MgRh2ZnGa2 (P-3m1)

This crystal was modelled from MgIr2ZnGa2 (P-3m1) by replacing Ir by Rh.

How was it computed?
r2SCAN: meta-GGA DFT, gave the structure
HSE06: hybrid DFT, relaxed for itself

Computing times, on virtual CPUs of a shared AMD EPYC server
Method | k-points | One run
r2SCAN | 10×10×7 | 42 s on 1 CPU
r2SCAN+SOC | 10×10×7 | 80 s on 1 CPU
HSE06 | 8×8×6 | 42 s on 4 CPUs
PBEsol+DMFT (w2dynamics) | 12×12×8 | not given
One run is the wall time to compute the 6-atom cell from scratch, at fixed geometry with those k-points, plus any analysis of its bands, orbitals and charges, which differs between methods. DMFT's k-points and times are for primitive cells, which can have fewer atoms, and one run covers its bands and all the iterations of its loop.

The plasma energy is the unscreened one, from the bands' slopes on the Fermi surface, which was sampled on a fine grid of its own, and not on the k-mesh. It is not the plasmon's energy, which is shifted by transitions between bands. Among metals that have been measured, Drude fits to optical data mostly come within 10% of such values for simple and noble metals. They are up to about 40% lower for transition metals and their compounds, and lower still for strongly correlated ones. The mean over directions is a root mean square. The resistivity is only the part that phonons cause in a perfect, ordered crystal, by the Boltzmann equation with harmonic phonons and no thermal expansion. In tests, half of 74 compounds measured 1.1 to 2 times r2SCAN's value, or 1.2 to 2.1 times PBEsol's, in part from their defects. A quarter measured more, carbides often several times as much, and a few about a third less than was computed. The mean over directions is the inverse of the mean conductivity, and is near a polycrystal's value. HSE06 tends to make a metal's bands too wide and its moments too large, so a GGA is often nearer to measurement.

Where are the atoms?
data_MgRh2ZnGa2
_symmetry_space_group_name_H-M 'P-3m1'
_symmetry_Int_Tables_number 164
_cell_length_a 4.317
_cell_length_b 4.317
_cell_length_c 5.338
_cell_angle_alpha 90
_cell_angle_beta 90
_cell_angle_gamma 120
loop_
_atom_site_label
_atom_site_fract_x
_atom_site_fract_y
_atom_site_fract_z
Mg1 0 0 0
Zn1 0 0 0.5
Ga1 0.6667 0.3333 0.2105
Rh1 0.3333 0.6667 0.3018

What is known of its stability?
At 0 K, r2SCAN finds no imaginary vibration in a supercell of 192 atoms.

What does the calculation predict?
Formation energy (eV/atom): r2SCAN gives −0.500, HSE06 gives −0.606
Volume per atom (Å³): r2SCAN gives 14.36, HSE06 gives 14.44
Resistivity from phonons at 300 K (mean over directions), in μΩ cm: r2SCAN gives 19.5
Drude plasma energy (mean over directions), in eV: r2SCAN gives 6.28

It has no band gap in r2SCAN. It has none in HSE06 either. Dynamical mean-field theory (PBEsol+DMFT in w2dynamics; U = 4.5 eV and J = 0.67 eV on Rh d) describes the paramagnet at 600 K. Such results depend on U and J. The paramagnet is a Fermi liquid. It has a mass enhancement of 1.1 and no large unscreened d moment.